Relaxed structures: GeBi4Te7

Biaxial strain was applied to GeBi4Te7 in the (0001) plane. Positive strain is tensile. Indices refer to the conventional cell of the ordered crystal (P-3m1). The atoms and the rest of the lattice relaxed, so that the only stress is the imposed one.

GeBi4Te7 (P-3m1), relaxed in rev-vdW-DF2 (Quantum ESPRESSO):
{"group": "P-3m1", "cell": {"a": 4.395, "c": 24.088}, "sites": [["Bi", "2d", "1/3", "2/3", 0.5854], ["Bi", "2d", "1/3", "2/3", 0.8451], ["Ge", "1a", 0, 0, 0], ["Te", "1b", 0, 0, 0.5], ["Te", "2c", 0, 0, 0.2274], ["Te", "2d", "1/3", "2/3", 0.0685], ["Te", "2d", "1/3", "2/3", 0.3421]]}

GeBi4Te7 (P-3m1), -3% biaxial strain in the (0001) plane, relaxed in rev-vdW-DF2 (Quantum ESPRESSO):
{"group": "P-3m1", "cell": {"a": 4.263, "c": 24.897}, "sites": [["Bi", "2d", "1/3", "2/3", 0.5849], ["Bi", "2d", "1/3", "2/3", 0.8462], ["Ge", "1a", 0, 0, 0], ["Te", "1b", 0, 0, 0.5], ["Te", "2c", 0, 0, 0.2263], ["Te", "2d", "1/3", "2/3", 0.0679], ["Te", "2d", "1/3", "2/3", 0.3425]]}

GeBi4Te7 (P-3m1), -1.5% biaxial strain in the (0001) plane, relaxed in rev-vdW-DF2 (Quantum ESPRESSO):
{"group": "P-3m1", "cell": {"a": 4.329, "c": 24.492}, "sites": [["Bi", "2d", "1/3", "2/3", 0.5851], ["Bi", "2d", "1/3", "2/3", 0.8457], ["Ge", "1a", 0, 0, 0], ["Te", "1b", 0, 0, 0.5], ["Te", "2c", 0, 0, 0.2268], ["Te", "2d", "1/3", "2/3", 0.0682], ["Te", "2d", "1/3", "2/3", 0.3423]]}

GeBi4Te7 (P-3m1), +1.5% biaxial strain in the (0001) plane, relaxed in rev-vdW-DF2 (Quantum ESPRESSO):
{"group": "P-3m1", "cell": {"a": 4.461, "c": 23.682}, "sites": [["Bi", "2d", "1/3", "2/3", 0.5856], ["Bi", "2d", "1/3", "2/3", 0.8446], ["Ge", "1a", 0, 0, 0], ["Te", "1b", 0, 0, 0.5], ["Te", "2c", 0, 0, 0.2279], ["Te", "2d", "1/3", "2/3", 0.0688], ["Te", "2d", "1/3", "2/3", 0.3419]]}

GeBi4Te7 (P-3m1), +3% biaxial strain in the (0001) plane, relaxed in rev-vdW-DF2 (Quantum ESPRESSO):
{"group": "P-3m1", "cell": {"a": 4.527, "c": 23.289}, "sites": [["Bi", "2d", "1/3", "2/3", 0.5859], ["Bi", "2d", "1/3", "2/3", 0.844], ["Ge", "1a", 0, 0, 0], ["Te", "1b", 0, 0, 0.5], ["Te", "2c", 0, 0, 0.2283], ["Te", "2d", "1/3", "2/3", 0.0691], ["Te", "2d", "1/3", "2/3", 0.3418]]}

GeBi4Te7 (P-3m1), +3% biaxial strain in the (0001) plane, other dimensions held, relaxed in rev-vdW-DF2 (Quantum ESPRESSO):
{"group": "P-3m1", "cell": {"a": 4.527, "c": 24.084}, "sites": [["Bi", "2d", "1/3", "2/3", 0.5843], ["Bi", "2d", "1/3", "2/3", 0.8467], ["Ge", "1a", 0, 0, 0], ["Te", "1b", 0, 0, 0.5], ["Te", "2c", 0, 0, 0.2236], ["Te", "2d", "1/3", "2/3", 0.068], ["Te", "2d", "1/3", "2/3", 0.3453]]}
